Computed properties of Sc2InGa2N5 (R-3m)

The starting structure is that of ScN (Fm-3m), with 1/5 of the Sc replaced by In and 2/5 of the Sc replaced by Ga in one ordered arrangement.

Method
Structure relaxed by PBE in the program Quantum ESPRESSO. Also run on that structure: LAK (VASP). Relaxed separately: the machine-learned potential PET-MAD-S 1.6 and LDA (VASP).

Computing times, on virtual CPUs of a shared server
Method | k-points | One run
PBE (Quantum ESPRESSO) | 9×9×9 | 6.4 min on 8 CPUs
LDA (VASP) | 9×9×9 | not given
LAK (VASP) | 9×9×9 | not given
PET-MAD-S 1.6 | n/a | under 1 s on 1 CPU
One run is the wall time to compute the 10-atom cell from scratch, at fixed geometry with those k-points, plus any analysis of its bands, orbitals and charges, which differs between methods.

In PBE, the valence edge lies off the points of symmetry and was only roughly located, which at times puts the hole mass 10% or more off.

Structure
The crystal is trigonal (R-3m). Its primitive cell in extended XYZ format, in Å:
10
Lattice="1.5815 -2.7392 0 1.5815 2.7392 0 -1.5815 0.9131 12.7937" pbc="T T T"
N 1.581 0.913 8.983
N 0 1.826 6.397
N 0 0 3.81
N 1.581 0.913 1.434
N 0 0 11.359
Sc 0 0 7.708
Sc 1.581 0.913 5.086
Ga 0 1.826 10.177
Ga 1.581 -0.913 2.617
In 0 0 0

Sc has 6 N at 2.23 to 2.25 Å; In has 6 N at 2.32 Å; Ga has 6 N at 2.18 Å.

Properties
Property | Method and value
Band gap (eV) | PBE gives 0.99, LAK gives 1.68, LDA gives 0.88
Formation energy (eV/atom) | PBE gives −0.681, PET-MAD-S 1.6 gives −0.934, LDA gives −1.051
Volume per atom (Å³) | PBE gives 11.08, PET-MAD-S 1.6 gives 10.76, LDA gives 10.48
Bulk modulus (GPa) | PET-MAD-S 1.6 gives 218
Harmonic-mean electron mass (m_e) | PBE gives 0.338, LAK gives 0.425, LDA gives 0.355
Harmonic-mean hole mass (m_e) | PBE gives 0.69, LAK gives 0.76, LDA gives 0.74

In PBE the gap is indirect; the valence edge is mainly N p; the conduction edge is mainly Sc d.

Stability
At 0 K, PET-MAD-S 1.6 finds no imaginary vibration in a supercell of 40 atoms.